Relaxed structures: TaNb3CN3

In TaNb3CN3, one Ta atom in 4 was replaced by Ti or W. All runs used one cell of 32 atoms, in which the atoms and the lattice relaxed.

TaNb3CN3 (P4mm), relaxed in LDA (VASP):
{"group": "P4mm", "cell": {"a": 3.077, "c": 8.859}, "sites": [["C", "1a", 0, 0, 0.494], ["N", "1a", 0, 0, 0.9889], ["N", "1b", 0.5, 0.5, 0.2576], ["N", "1b", 0.5, 0.5, 0.7573], ["Nb", "1a", 0, 0, 0.2446], ["Nb", "1b", 0.5, 0.5, 0.0136], ["Nb", "1b", 0.5, 0.5, 0.5043], ["Ta", "1a", 0, 0, 0.7396]]}

TaNb3CN3 (P4mm), relaxed in r2SCAN (VASP):
{"group": "P4mm", "cell": {"a": 3.111, "c": 9.146}, "sites": [["C", "1b", 0.5, 0.5, 0.4922], ["N", "1a", 0, 0, 0.2609], ["N", "1a", 0, 0, 0.7593], ["N", "1b", 0.5, 0.5, 0.9806], ["Nb", "1a", 0, 0, 0.0209], ["Nb", "1a", 0, 0, 0.508], ["Nb", "1b", 0.5, 0.5, 0.2431], ["Ta", "1b", 0.5, 0.5, 0.735]]}

Ti substituting for Ta in TaNb3CN3 (P4mm), 1 in 4, relaxed in LDA (VASP):
{"group": "I4mm", "cell": {"a": 6.144, "c": 17.651}, "sites": [["C", "2a", 0, 0, 0.2503], ["C", "2a", 0, 0, 0.752], ["C", "4b", 0, 0.5, 0.2529], ["N", "2a", 0, 0, 0.0058], ["N", "2a", 0, 0, 0.5049], ["N", "4b", 0, 0.5, 0.0055], ["N", "8c", 0.2474, 0.2474, 0.1219], ["N", "8c", 0.2499, 0.2499, 0.3716], ["Nb", "2a", 0, 0, 0.3771], ["Nb", "2a", 0, 0, 0.8768], ["Nb", "4b", 0, 0.5, 0.3781], ["Nb", "8c", 0.2481, 0.2481, 0.9944], ["Nb", "8c", 0.2492, 0.2492, 0.2476], ["Ta", "2a", 0, 0, 0.6294], ["Ta", "4b", 0, 0.5, 0.1298], ["Ti", "2a", 0, 0, 0.129]]}

W substituting for Ta in TaNb3CN3 (P4mm), 1 in 4, relaxed in LDA (VASP):
{"group": "I4mm", "cell": {"a": 6.14, "c": 17.736}, "sites": [["C", "2a", 0, 0, 0.2555], ["C", "2a", 0, 0, 0.7535], ["C", "4b", 0, 0.5, 0.2523], ["N", "2a", 0, 0, 0.0086], ["N", "2a", 0, 0, 0.5066], ["N", "4b", 0, 0.5, 0.0051], ["N", "8c", 0.2483, 0.2483, 0.1206], ["N", "8c", 0.25, 0.25, 0.3706], ["Nb", "2a", 0, 0, 0.3795], ["Nb", "2a", 0, 0, 0.8783], ["Nb", "4b", 0, 0.5, 0.3771], ["Nb", "8c", 0.2491, 0.2491, 0.9928], ["Nb", "8c", 0.2498, 0.2498, 0.2471], ["Ta", "2a", 0, 0, 0.6302], ["Ta", "4b", 0, 0.5, 0.1297], ["W", "2a", 0, 0, 0.1351]]}

W substituting for Ta in TaNb3CN3 (P4mm), 1 in 4, relaxed in r2SCAN (VASP):
{"group": "I4mm", "cell": {"a": 6.201, "c": 18.393}, "sites": [["C", "2a", 0, 0, 0.2577], ["C", "2a", 0, 0, 0.7515], ["C", "4b", 0, 0.5, 0.2532], ["N", "2a", 0, 0, 0.0222], ["N", "2a", 0, 0, 0.5075], ["N", "4b", 0, 0.5, 0.0095], ["N", "8c", 0.2491, 0.2491, 0.6206], ["N", "8c", 0.2492, 0.2492, 0.3689], ["Nb", "2a", 0, 0, 0.3792], ["Nb", "2a", 0, 0, 0.8736], ["Nb", "4b", 0, 0.5, 0.3779], ["Nb", "8c", 0.2403, 0.2403, 0.989], ["Nb", "8c", 0.2485, 0.2485, 0.2452], ["Ta", "2a", 0, 0, 0.6308], ["Ta", "4b", 0, 0.5, 0.1319], ["W", "2a", 0, 0, 0.1374]]}
